Relaxed structures: Mo2SSe3

In Mo2SSe3, one S atom in 4 was replaced by P, Cl or Br. All runs used one cell of 24 atoms, in which the atoms and the lattice relaxed.

P substituting for S in Mo2SSe3 (P3m1), 1 in 4, relaxed in r2SCAN+D3(BJ) (VASP):
{"group": "P3m1", "cell": {"a": 6.564, "c": 12.623}, "sites": [["Mo", "1a", 0, 0, 0.2551], ["Mo", "1c", "2/3", "1/3", 0.7388], ["Mo", "3d", 0.0002, 0.5001, 0.2559], ["Mo", "3d", 0.1667, 0.3334, 0.7394], ["P", "1a", 0, 0, 0.6219], ["S", "3d", 0.0007, 0.5004, 0.6216], ["Se", "1a", 0, 0, 0.8721], ["Se", "1c", "2/3", "1/3", 0.1241], ["Se", "1c", "2/3", "1/3", 0.3871], ["Se", "3d", 0.1658, 0.3317, 0.3872], ["Se", "3d", 0.1669, 0.3338, 0.1237], ["Se", "3d", 0.5013, 0.0027, 0.8725]]}

Cl substituting for S in Mo2SSe3 (P3m1), 1 in 4, relaxed in r2SCAN+D3(BJ) (VASP):
{"group": "P3m1", "cell": {"a": 6.559, "c": 12.82}, "sites": [["Cl", "1a", 0, 0, 0.6184], ["Mo", "1a", 0, 0, 0.2527], ["Mo", "1c", "2/3", "1/3", 0.7441], ["Mo", "3d", 0.1721, 0.3442, 0.7433], ["Mo", "3d", 0.5, 0, 0.2526], ["S", "3d", 0.5003, 0.0007, 0.6264], ["Se", "1a", 0, 0, 0.8705], ["Se", "1c", "2/3", "1/3", 0.1228], ["Se", "1c", "2/3", "1/3", 0.3827], ["Se", "3d", 0.0014, 0.5007, 0.8753], ["Se", "3d", 0.1666, 0.3332, 0.1227], ["Se", "3d", 0.1668, 0.3336, 0.3826]]}

Br substituting for S in Mo2SSe3 (P3m1), 1 in 4, relaxed in r2SCAN+D3(BJ) (VASP):
{"group": "P3m1", "cell": {"a": 6.57, "c": 12.901}, "sites": [["Br", "1a", 0, 0, 0.6093], ["Mo", "1a", 0, 0, 0.2516], ["Mo", "1c", "2/3", "1/3", 0.7464], ["Mo", "3d", 0.1729, 0.3458, 0.7458], ["Mo", "3d", 0.5001, 0.0002, 0.2512], ["S", "3d", 0.5003, 0.0006, 0.6295], ["Se", "1a", 0, 0, 0.8706], ["Se", "1c", "2/3", "1/3", 0.1223], ["Se", "1c", "2/3", "1/3", 0.3806], ["Se", "3d", 0.0008, 0.5004, 0.8771], ["Se", "3d", 0.1665, 0.3329, 0.1224], ["Se", "3d", 0.1672, 0.3343, 0.3802]]}

Br substituting for S in Mo2SSe3 (P3m1), 1 in 4, relaxed in PBE+D3(BJ) (GPAW):
{"group": "P3m1", "cell": {"a": 6.504, "c": 12.63}, "sites": [["Br", "1a", 0, 0, 0.6057], ["Mo", "1a", 0, 0, 0.2512], ["Mo", "1c", "2/3", "1/3", 0.7465], ["Mo", "3d", 0.1713, 0.3426, 0.7462], ["Mo", "3d", 0.5003, 0.0005, 0.2506], ["S", "3d", 0.5004, 0.0008, 0.6257], ["Se", "1a", 0, 0, 0.8768], ["Se", "1c", "2/3", "1/3", 0.1172], ["Se", "1c", "2/3", "1/3", 0.3846], ["Se", "3d", 0.001, 0.5005, 0.882], ["Se", "3d", 0.1665, 0.3329, 0.1175], ["Se", "3d", 0.1674, 0.3347, 0.384]]}
